Relaxed structures: InPSTe2

Hydrostatic pressure was applied to InPSTe2. The atoms and the lattice relaxed at each pressure.

InPSTe2 (Imm2), unstable to distortion according to a learned potential, relaxed in r2SCAN (VASP):
{"group": "Imm2", "cell": {"a": 4.009, "b": 5.71, "c": 24.446}, "sites": [["In", "2b", 0, 0.5, 0.1481], ["In", "2b", 0, 0.5, 0.7202], ["P", "2b", 0, 0.5, 0.3039], ["P", "2b", 0, 0.5, 0.8823], ["S", "2a", 0, 0, 0.2917], ["S", "2a", 0, 0, 0.7163], ["Te", "2a", 0, 0, 0.1271], ["Te", "2a", 0, 0, 0.4534], ["Te", "2a", 0, 0, 0.8753], ["Te", "2b", 0, 0.5, 0.4818]]}

InPSTe2 (Imm2), at 0.5 GPa, relaxed in r2SCAN (VASP):
{"group": "Imm2", "cell": {"a": 3.987, "b": 5.708, "c": 23.906}, "sites": [["In", "2b", 0, 0.5, 0.1439], ["In", "2b", 0, 0.5, 0.719], ["P", "2b", 0, 0.5, 0.3035], ["P", "2b", 0, 0.5, 0.8837], ["S", "2a", 0, 0, 0.2926], ["S", "2a", 0, 0, 0.7144], ["Te", "2a", 0, 0, 0.1244], ["Te", "2a", 0, 0, 0.457], ["Te", "2a", 0, 0, 0.8765], ["Te", "2b", 0, 0.5, 0.4851]]}

InPSTe2 (Imm2), at 0.5 GPa, relaxed in PBEsol (VASP) (doubtful: it relaxed to a cell whose proportions differ from the given one's by over 8%):
{"group": "Imm2", "cell": {"a": 3.87, "b": 5.754, "c": 22.308}, "sites": [["In", "2b", 0, 0.5, 0.1285], ["In", "2b", 0, 0.5, 0.7179], ["P", "2b", 0, 0.5, 0.2988], ["P", "2b", 0, 0.5, 0.885], ["S", "2a", 0, 0, 0.3004], ["S", "2a", 0, 0, 0.7099], ["Te", "2a", 0, 0, 0.1176], ["Te", "2a", 0, 0, 0.4689], ["Te", "2a", 0, 0, 0.8782], ["Te", "2b", 0, 0.5, 0.4947]]}

InPSTe2 (Imm2), at 1 GPa, relaxed in r2SCAN (VASP):
{"group": "Imm2", "cell": {"a": 3.96, "b": 5.714, "c": 23.45}, "sites": [["In", "2b", 0, 0.5, 0.1395], ["In", "2b", 0, 0.5, 0.7181], ["P", "2b", 0, 0.5, 0.3028], ["P", "2b", 0, 0.5, 0.8849], ["S", "2a", 0, 0, 0.2938], ["S", "2a", 0, 0, 0.7125], ["Te", "2a", 0, 0, 0.1226], ["Te", "2a", 0, 0, 0.4605], ["Te", "2a", 0, 0, 0.8773], ["Te", "2b", 0, 0.5, 0.4879]]}

InPSTe2 (Imm2), at 1 GPa, relaxed in PBEsol (VASP) (doubtful: it relaxed to a cell whose proportions differ from the given one's by over 8%):
{"group": "Imm2", "cell": {"a": 3.853, "b": 5.775, "c": 21.905}, "sites": [["In", "2b", 0, 0.5, 0.1232], ["In", "2b", 0, 0.5, 0.7186], ["P", "2b", 0, 0.5, 0.2975], ["P", "2b", 0, 0.5, 0.8871], ["S", "2a", 0, 0, 0.3021], ["S", "2a", 0, 0, 0.7069], ["Te", "2a", 0, 0, 0.1174], ["Te", "2a", 0, 0, 0.4732], ["Te", "2a", 0, 0, 0.8782], ["Te", "2b", 0, 0.5, 0.4957]]}

InPSTe2 (Imm2), at 2 GPa, relaxed in r2SCAN (VASP):
{"group": "Imm2", "cell": {"a": 3.906, "b": 5.739, "c": 22.666}, "sites": [["In", "2b", 0, 0.5, 0.1302], ["In", "2b", 0, 0.5, 0.7176], ["P", "2b", 0, 0.5, 0.3011], ["P", "2b", 0, 0.5, 0.8877], ["S", "2a", 0, 0, 0.2965], ["S", "2a", 0, 0, 0.708], ["Te", "2a", 0, 0, 0.1204], ["Te", "2a", 0, 0, 0.4677], ["Te", "2a", 0, 0, 0.8784], ["Te", "2b", 0, 0.5, 0.4922]]}

InPSTe2 (Imm2), at 2 GPa, relaxed in PBEsol (VASP):
{"group": "Imm2", "cell": {"a": 3.805, "b": 5.797, "c": 21.524}, "sites": [["In", "2b", 0, 0.5, 0.1173], ["In", "2b", 0, 0.5, 0.7196], ["P", "2b", 0, 0.5, 0.2958], ["P", "2b", 0, 0.5, 0.8895], ["S", "2a", 0, 0, 0.3045], ["S", "2a", 0, 0, 0.7032], ["Te", "2a", 0, 0, 0.117], ["Te", "2a", 0, 0, 0.4786], ["Te", "2a", 0, 0, 0.8781], ["Te", "2b", 0, 0.5, 0.4964]]}
